Relaxed structures: Zr10Mo10BC14

A second B atom was put on C sites at different distances from the first, in B-doped Zr2Mo2C3. All runs used one cell of 35 atoms, in which the atoms and the lattice relaxed.

Zr10Mo10BC14 (P1), relaxed in r2SCAN:
35
Lattice="-5.4999 4.8249 -0.0204 -3.8395 -4.8269 -5.2397 -1.6633 -6.4345 5.2183" pbc="T T T"
Zr -5.367 -3.223 -4.448
C -6.987 -1.603 -3.93
Mo -8.272 -3.215 -3.463
Mo -8.286 0 -3.495
Mo -6.561 -4.834 -1.812
Mo -6.532 -1.647 -1.817
Mo -6.534 1.644 -1.816
C -7.86 -6.432 -1.35
C -7.851 -3.222 -1.352
B -7.829 -0.004 -1.373
C -2.352 -1.609 -1.332
Zr -3.999 -6.455 -0.809
Zr -9.479 -4.828 -0.849
Zr -3.993 -3.204 -0.806
Zr -3.98 0.006 -0.813
C -5.508 -8.048 -0.021
C -5.508 -4.83 -0.018
C -5.496 -1.612 -0.01
C -5.495 1.615 -0.016
Zr -7.035 -6.436 0.78
Zr -7.034 -3.217 0.774
Zr -1.523 -1.61 0.79
Zr -7.006 -0.001 0.818
C -3.155 -6.441 1.314
C -8.653 -4.828 1.29
C -3.144 -3.217 1.317
C -3.144 0 1.312
Mo -4.453 -8.05 1.773
Mo -4.437 -4.827 1.762
Mo -4.43 -1.608 1.777
Mo -2.736 -6.427 3.423
Mo -2.736 -3.219 3.428
C -4.026 -4.827 3.885
Zr -5.636 -3.216 4.394
C -1.672 -6.433 5.203

Zr10Mo10BC14 (P1), relaxed in PBEsol:
35
Lattice="-5.4451 4.7796 -0.0394 -3.819 -4.7811 -5.2266 -1.6291 -6.3747 5.188" pbc="T T T"
Zr -5.332 -3.192 -4.451
C -6.937 -1.588 -3.935
Mo -8.216 -3.184 -3.465
Mo -8.231 0 -3.498
Mo -6.486 -4.788 -1.835
Mo -6.458 -1.633 -1.84
Mo -6.46 1.631 -1.84
C -7.78 -6.372 -1.368
C -7.772 -3.191 -1.37
B -7.752 -0.005 -1.388
C -2.329 -1.594 -1.332
Zr -9.383 -4.783 -0.869
Zr -3.961 -6.396 -0.811
Zr -3.955 -3.172 -0.809
Zr -3.94 0.005 -0.816
C -5.454 -7.973 -0.038
C -5.452 -4.784 -0.037
C -5.443 -1.596 -0.028
C -5.442 1.599 -0.035
Zr -6.966 -6.375 0.746
Zr -6.964 -3.186 0.74
Zr -1.51 -1.595 0.775
Zr -6.935 -0.001 0.786
C -3.124 -6.379 1.294
C -8.568 -4.782 1.254
C -3.113 -3.187 1.296
C -3.114 0 1.293
Mo -4.4 -4.781 1.749
Mo -4.415 -7.974 1.76
Mo -4.394 -1.593 1.763
Mo -2.683 -6.368 3.388
Mo -2.681 -3.189 3.393
C -3.968 -4.782 3.854
Zr -5.562 -3.186 4.361
C -1.637 -6.373 5.173

Zr10Mo10BC14 (P1), relaxed in r2SCAN+D3(BJ)-ATM:
35
Lattice="-5.49 4.8108 -0.0212 -3.8334 -4.8128 -5.2258 -1.6595 -6.4157 5.2036" pbc="T T T"
Zr -5.358 -3.214 -4.433
C -6.976 -1.598 -3.922
Mo -8.26 -3.205 -3.454
Mo -8.275 0 -3.484
Mo -6.546 -4.82 -1.81
Mo -6.518 -1.641 -1.813
Mo -6.52 1.639 -1.813
B -7.815 -0.005 -1.368
C -7.846 -6.413 -1.346
C -7.836 -3.212 -1.348
C -2.348 -1.604 -1.327
Zr -9.462 -4.814 -0.852
Zr -3.992 -6.436 -0.811
Zr -3.985 -3.195 -0.809
Zr -3.973 0.006 -0.815
C -5.498 -8.025 -0.022
C -5.498 -4.816 -0.019
C -5.486 -1.607 -0.011
C -5.485 1.61 -0.017
Zr -7.023 -6.417 0.78
Zr -7.021 -3.207 0.774
Zr -1.52 -1.606 0.792
Zr -6.993 -0.001 0.819
C -3.15 -6.422 1.308
C -8.638 -4.813 1.283
C -3.138 -3.208 1.311
C -3.138 0 1.306
Mo -4.448 -8.027 1.769
Mo -4.432 -4.813 1.757
Mo -4.425 -1.604 1.772
Mo -2.727 -6.408 3.412
Mo -2.727 -3.209 3.417
C -4.018 -4.813 3.876
Zr -5.625 -3.206 4.377
C -1.668 -6.414 5.189

Zr10Mo10B2C13 (P-1), close pair, relaxed in r2SCAN:
{"group": "P-1", "cell": {"a": 7.331, "b": 8.117, "c": 8.464, "alpha": 81.46, "beta": 68.94, "gamma": 88.07}, "sites": [["B", "2i", 0.353, 0.854, 0.5961], ["C", "1h", 0.5, 0.5, 0.5], ["C", "2i", 0.0527, 0.5457, 0.8009], ["C", "2i", 0.1003, 0.1002, 0.0998], ["C", "2i", 0.1482, 0.6531, 0.399], ["C", "2i", 0.2516, 0.7478, 0.0019], ["C", "2i", 0.2993, 0.303, 0.2979], ["C", "2i", 0.4504, 0.9473, 0.2011], ["Mo", "2i", 0.0276, 0.3254, 0.9857], ["Mo", "2i", 0.1689, 0.875, 0.2171], ["Mo", "2i", 0.2267, 0.5274, 0.1832], ["Mo", "2i", 0.3642, 0.0762, 0.4131], ["Mo", "2i", 0.4302, 0.7232, 0.3799], ["Zr", "2i", 0.0191, 0.7902, 0.6401], ["Zr", "2i", 0.1788, 0.4094, 0.5598], ["Zr", "2i", 0.2222, 0.9932, 0.8416], ["Zr", "2i", 0.3776, 0.6026, 0.765], ["Zr", "2i", 0.4239, 0.1928, 0.0378]]}

Zr10Mo10B2C13 (P-1), close pair, relaxed in PBEsol:
{"group": "P-1", "cell": {"a": 7.247, "b": 8.083, "c": 8.394, "alpha": 81.91, "beta": 68.45, "gamma": 88.2}, "sites": [["B", "2i", 0.3547, 0.8529, 0.5958], ["C", "1h", 0.5, 0.5, 0.5], ["C", "2i", 0.0516, 0.5467, 0.8011], ["C", "2i", 0.1001, 0.1003, 0.1], ["C", "2i", 0.1497, 0.6522, 0.3985], ["C", "2i", 0.2501, 0.7487, 0.0021], ["C", "2i", 0.2997, 0.303, 0.2978], ["C", "2i", 0.4487, 0.9483, 0.2017], ["Mo", "2i", 0.0315, 0.3257, 0.9825], ["Mo", "2i", 0.1646, 0.8748, 0.2203], ["Mo", "2i", 0.2305, 0.5275, 0.1803], ["Mo", "2i", 0.3594, 0.0759, 0.4166], ["Mo", "2i", 0.4343, 0.7234, 0.3762], ["Zr", "2i", 0.0193, 0.7887, 0.6409], ["Zr", "2i", 0.1785, 0.4106, 0.5591], ["Zr", "2i", 0.2225, 0.9921, 0.8424], ["Zr", "2i", 0.3774, 0.604, 0.7641], ["Zr", "2i", 0.4244, 0.1912, 0.0388]]}

Zr10Mo10B2C13 (P-1), close pair, relaxed in r2SCAN+D3(BJ)-ATM:
{"group": "P-1", "cell": {"a": 7.301, "b": 8.112, "c": 8.441, "alpha": 81.6, "beta": 68.64, "gamma": 88.1}, "sites": [["B", "2i", 0.3543, 0.8533, 0.5957], ["C", "1h", 0.5, 0.5, 0.5], ["C", "2i", 0.052, 0.5463, 0.801], ["C", "2i", 0.1003, 0.1003, 0.0998], ["C", "2i", 0.1492, 0.6525, 0.3987], ["C", "2i", 0.2507, 0.7483, 0.0021], ["C", "2i", 0.2993, 0.303, 0.2978], ["C", "2i", 0.4493, 0.9479, 0.2014], ["Mo", "2i", 0.0298, 0.3254, 0.9839], ["Mo", "2i", 0.1663, 0.8751, 0.2189], ["Mo", "2i", 0.2286, 0.5273, 0.1818], ["Mo", "2i", 0.3616, 0.076, 0.4151], ["Mo", "2i", 0.4324, 0.7234, 0.3781], ["Zr", "2i", 0.0195, 0.7899, 0.6402], ["Zr", "2i", 0.1787, 0.4096, 0.5596], ["Zr", "2i", 0.2225, 0.9928, 0.8415], ["Zr", "2i", 0.3774, 0.6032, 0.7647], ["Zr", "2i", 0.4241, 0.1923, 0.038]]}

Zr10Mo10B2C13 (P1), middle pair, relaxed in r2SCAN:
35
Lattice="-5.5261 4.8282 -0.0127 -3.8497 -4.8293 -5.2408 -1.6786 -6.439 5.2287" pbc="T T T"
Zr -5.399 -3.207 -4.43
C -7.007 -1.6 -3.922
Mo -8.306 -3.21 -3.458
Mo -8.297 0.006 -3.466
Mo -6.588 -4.835 -1.805
Mo -6.564 -1.649 -1.799
Mo -6.565 1.658 -1.797
B -7.859 0 -1.351
C -7.887 -6.439 -1.344
C -7.883 -3.222 -1.343
C -2.376 -1.61 -1.332
Zr -9.502 -4.814 -0.854
Zr -4.017 -6.456 -0.809
Zr -4.013 -3.203 -0.803
Zr -4 0.002 -0.798
C -5.531 -8.051 -0.014
C -5.532 -4.833 -0.013
C -5.524 -1.611 0.001
C -5.524 1.615 -0.005
Zr -7.069 -6.436 0.783
Zr -7.066 -3.22 0.786
Zr -1.553 -1.628 0.811
Zr -7.039 -0.004 0.836
C -3.176 -6.448 1.303
C -8.682 -4.829 1.307
C -3.162 -3.221 1.324
C -3.168 0.002 1.324
Mo -4.472 -8.067 1.771
Mo -4.455 -4.828 1.761
Mo -4.454 -1.611 1.787
Mo -2.786 -6.436 3.407
Mo -2.752 -3.227 3.441
C -4.058 -4.833 3.895
Zr -5.654 -3.236 4.396
B -1.686 -6.438 5.214

Zr10Mo10B2C13 (P1), middle pair, relaxed in PBEsol:
35
Lattice="-5.4653 4.7839 -0.0376 -3.8306 -4.7845 -5.2325 -1.6369 -6.3804 5.1969" pbc="T T T"
Zr -5.365 -3.175 -4.439
C -6.957 -1.584 -3.937
Mo -8.246 -3.179 -3.467
Mo -8.24 0.006 -3.472
Mo -6.506 -4.791 -1.837
Mo -6.481 -1.636 -1.833
Mo -6.482 1.645 -1.831
C -7.8 -6.38 -1.37
C -7.795 -3.192 -1.37
B -7.772 0 -1.373
C -2.347 -1.595 -1.333
Zr -9.395 -4.768 -0.884
Zr -3.975 -6.398 -0.815
Zr -3.971 -3.172 -0.808
Zr -3.955 0.002 -0.805
C -5.471 -7.979 -0.038
C -5.471 -4.788 -0.037
C -5.464 -1.596 -0.023
C -5.463 1.601 -0.03
Zr -6.992 -6.377 0.742
Zr -6.988 -3.19 0.743
Zr -1.537 -1.615 0.794
Zr -6.959 -0.004 0.796
C -3.142 -6.388 1.28
C -8.59 -4.785 1.261
C -3.128 -3.193 1.301
C -3.133 0.001 1.301
Mo -4.415 -4.784 1.744
Mo -4.431 -7.992 1.755
Mo -4.413 -1.596 1.77
Mo -2.721 -6.378 3.364
Mo -2.69 -3.199 3.401
C -3.987 -4.79 3.861
Zr -5.567 -3.209 4.357
B -1.643 -6.38 5.183

Zr10Mo10B2C13 (P1), middle pair, relaxed in r2SCAN+D3(BJ)-ATM:
35
Lattice="-5.516 4.8132 -0.0131 -3.8431 -4.8142 -5.226 -1.6752 -6.4191 5.2137" pbc="T T T"
Zr -5.388 -3.197 -4.413
C -6.996 -1.594 -3.913
Mo -8.288 0.006 -3.453
Mo -8.295 -3.199 -3.447
Mo -6.573 -4.82 -1.802
Mo -6.549 -1.643 -1.795
Mo -6.55 1.653 -1.793
C -7.873 -6.419 -1.338
C -7.868 -3.212 -1.337
C -2.371 -1.605 -1.326
B -7.844 0 -1.344
Zr -9.486 -4.8 -0.857
Zr -4.01 -6.436 -0.812
Zr -4.005 -3.193 -0.805
Zr -3.993 0.003 -0.8
C -5.521 -8.027 -0.015
C -5.522 -4.818 -0.013
C -5.513 -1.606 0.001
C -5.513 1.611 -0.005
Zr -7.056 -6.416 0.785
Zr -7.052 -3.21 0.787
Zr -1.548 -1.623 0.813
Zr -7.025 -0.004 0.839
C -3.17 -6.429 1.297
C -8.667 -4.814 1.301
C -3.156 -3.211 1.318
C -3.162 0.001 1.317
Mo -4.468 -8.042 1.767
Mo -4.45 -4.813 1.756
Mo -4.448 -1.606 1.783
Mo -2.776 -6.416 3.395
Mo -2.744 -3.218 3.43
C -4.05 -4.818 3.886
Zr -5.644 -3.226 4.379
B -1.682 -6.418 5.199

Zr10Mo10B2C13 (P1), far pair, relaxed in r2SCAN:
35
Lattice="-5.5248 4.8277 -0.0117 -3.8486 -4.8296 -5.2427 -1.679 -6.4381 5.23" pbc="T T T"
Zr -5.405 -3.242 -4.43
C -7.021 -1.602 -3.92
Mo -8.305 -3.22 -3.455
Mo -8.317 0.007 -3.494
Mo -6.587 -4.842 -1.801
Mo -6.559 -1.645 -1.81
Mo -6.563 1.646 -1.8
B -7.86 -0.003 -1.365
C -7.901 -6.44 -1.342
C -7.876 -3.225 -1.347
C -2.357 -1.607 -1.313
Zr -9.508 -4.849 -0.853
Zr -3.995 -6.44 -0.82
Zr -4.008 -3.202 -0.806
Zr -3.999 0.007 -0.808
B -5.532 -8.053 -0.012
C -5.53 -4.83 -0.012
C -5.519 -1.612 -0.004
C -5.523 1.616 -0.005
Zr -7.082 -6.421 0.806
Zr -7.063 -3.214 0.776
Zr -1.533 -1.615 0.8
Zr -7.036 -0.003 0.831
C -3.158 -6.444 1.322
C -8.686 -4.826 1.307
C -3.164 -3.223 1.306
C -3.163 -0.002 1.321
Mo -4.447 -8.05 1.804
Mo -4.457 -4.84 1.761
Mo -4.448 -1.607 1.779
Mo -2.759 -6.42 3.444
Mo -2.782 -3.226 3.417
C -4.065 -4.829 3.898
Zr -5.672 -3.221 4.422
C -1.691 -6.439 5.218

Zr10Mo10B2C13 (P1), far pair, relaxed in PBEsol:
35
Lattice="-5.4644 4.7831 -0.0363 -3.8295 -4.7845 -5.2343 -1.6376 -6.379 5.1983" pbc="T T T"
Zr -5.371 -3.214 -4.44
C -6.966 -1.587 -3.934
Mo -8.246 -3.188 -3.464
Mo -8.259 0.008 -3.504
Mo -6.507 -4.798 -1.833
Mo -6.477 -1.633 -1.842
Mo -6.481 1.634 -1.833
C -7.811 -6.382 -1.367
C -7.791 -3.195 -1.373
B -7.774 -0.002 -1.389
C -2.33 -1.593 -1.315
Zr -9.401 -4.806 -0.883
Zr -3.952 -6.38 -0.827
Zr -3.967 -3.17 -0.812
Zr -3.955 0.006 -0.814
B -5.472 -7.979 -0.035
C -5.469 -4.787 -0.036
C -5.46 -1.596 -0.028
C -5.463 1.601 -0.029
Zr -6.987 -3.184 0.735
Zr -7.007 -6.36 0.766
Zr -1.516 -1.6 0.783
Zr -6.958 -0.002 0.791
C -3.126 -6.383 1.298
C -8.594 -4.781 1.261
C -3.131 -3.194 1.282
C -3.131 -0.003 1.299
Mo -4.417 -4.795 1.745
Mo -4.407 -7.975 1.792
Mo -4.409 -1.594 1.762
Mo -2.696 -6.362 3.404
Mo -2.718 -3.197 3.373
C -3.994 -4.785 3.863
Zr -5.585 -3.192 4.384
C -1.648 -6.378 5.186

Zr10Mo10B2C13 (P1), far pair, relaxed in r2SCAN+D3(BJ)-ATM:
35
Lattice="-5.5142 4.8127 -0.0122 -3.8416 -4.8145 -5.2283 -1.6754 -6.4183 5.2155" pbc="T T T"
Zr -5.394 -3.232 -4.415
C -7.008 -1.597 -3.912
Mo -8.306 0.008 -3.482
Mo -8.293 -3.209 -3.444
Mo -6.571 -4.828 -1.798
Mo -6.543 -1.639 -1.807
Mo -6.548 1.64 -1.796
B -7.844 -0.003 -1.359
C -7.886 -6.42 -1.336
C -7.861 -3.215 -1.341
C -2.352 -1.602 -1.307
Zr -9.491 -4.834 -0.855
Zr -3.988 -6.421 -0.823
Zr -4 -3.192 -0.808
Zr -3.992 0.007 -0.81
B -5.522 -8.028 -0.013
C -5.519 -4.815 -0.013
C -5.508 -1.608 -0.005
C -5.512 1.612 -0.005
Zr -7.068 -6.401 0.808
Zr -7.049 -3.204 0.778
Zr -1.529 -1.611 0.802
Zr -7.021 -0.003 0.833
C -3.152 -6.424 1.316
C -8.67 -4.811 1.301
C -3.158 -3.214 1.299
C -3.157 -0.002 1.315
Mo -4.443 -8.026 1.801
Mo -4.452 -4.826 1.757
Mo -4.442 -1.603 1.775
Mo -2.75 -6.401 3.433
Mo -2.773 -3.216 3.405
C -4.056 -4.814 3.888
Zr -5.661 -3.211 4.406
C -1.687 -6.418 5.203
